Crystal record: Pd5Au7 (C2/m)

The starting structure is a calculated one from the Alexandria database (agm005538287).

How was it computed?
We optimised the atoms and lattice with plane-wave r2SCAN in our DFT code, keeping the symmetry. We then ran mBEEF (VASP) on the result. For comparison we relaxed it with PBEsol (our DFT code) and the machine-learned potential PET-OMat-S.

Computing times, on virtual CPUs of a shared AMD EPYC server
Method | k-points | One run
r2SCAN (our DFT code) | 11×11×11 | 1.8 min on 8 CPUs
r2SCAN (VASP) | 11×11×11 | not given
PBEsol (our DFT code) | 11×11×11 | 2.5 min on 4 CPUs
mBEEF (VASP) | 11×11×11 | not given
r2SCAN+SOC (our DFT code) | 11×11×11 | 3.1 min on 16 CPUs
PET-OMat-S | n/a | under 1 s on 1 CPU
One run is the wall time to compute the 12-atom cell from scratch, at fixed geometry with those k-points, plus any analysis of its bands, orbitals and charges, which differs between methods.

mBEEF is a meta-GGA that was fitted to molecules, solids and adsorption together. The density of states is a broadened average over interpolated bands, and can be 20% or more from the value at the Fermi level itself.

Where are the atoms?
The crystal is monoclinic (C2/m). Its primitive cell in extended XYZ format, in Å:
12
Lattice="0 -2.8574 0 -7.3411 1.4287 0.012 -2.4016 1.4287 -9.3884" pbc="T T T"
Pd 0 0 0
Pd -2.42 -1.429 -4.685
Pd -7.323 1.429 -4.692
Pd -6.49 0 -7.011
Pd -3.252 0 -2.365
Au -4.871 0 -4.688
Au -5.69 -1.429 -2.33
Au -4.053 1.429 -7.047
Au -2.438 -1.429 -0.032
Au -7.305 1.429 -9.345
Au -0.825 -1.429 -2.386
Au -8.918 1.429 -6.99

What does the calculation predict?
Property | r2SCAN | PBEsol | PET-OMat-S | mBEEF
Formation energy (eV/atom) | −0.083 | −0.064 | −0.086 | n/a
Volume per atom (Å³) | 16.42 | 15.96 | 16.81 | n/a
Bulk modulus (GPa) | n/a | n/a | 150 | n/a
Density of states within 0.4 eV of E_F (states/eV per atom) | 0.58 | 0.70 | n/a | 0.66
Highest phonon at Γ (cm⁻¹) | n/a | 188 | 172 | n/a

It has no band gap in r2SCAN, and the states at the Fermi level are mainly Pd d.

What is known of its stability?
At 0 K, PBEsol finds no imaginary vibration at the zone centre.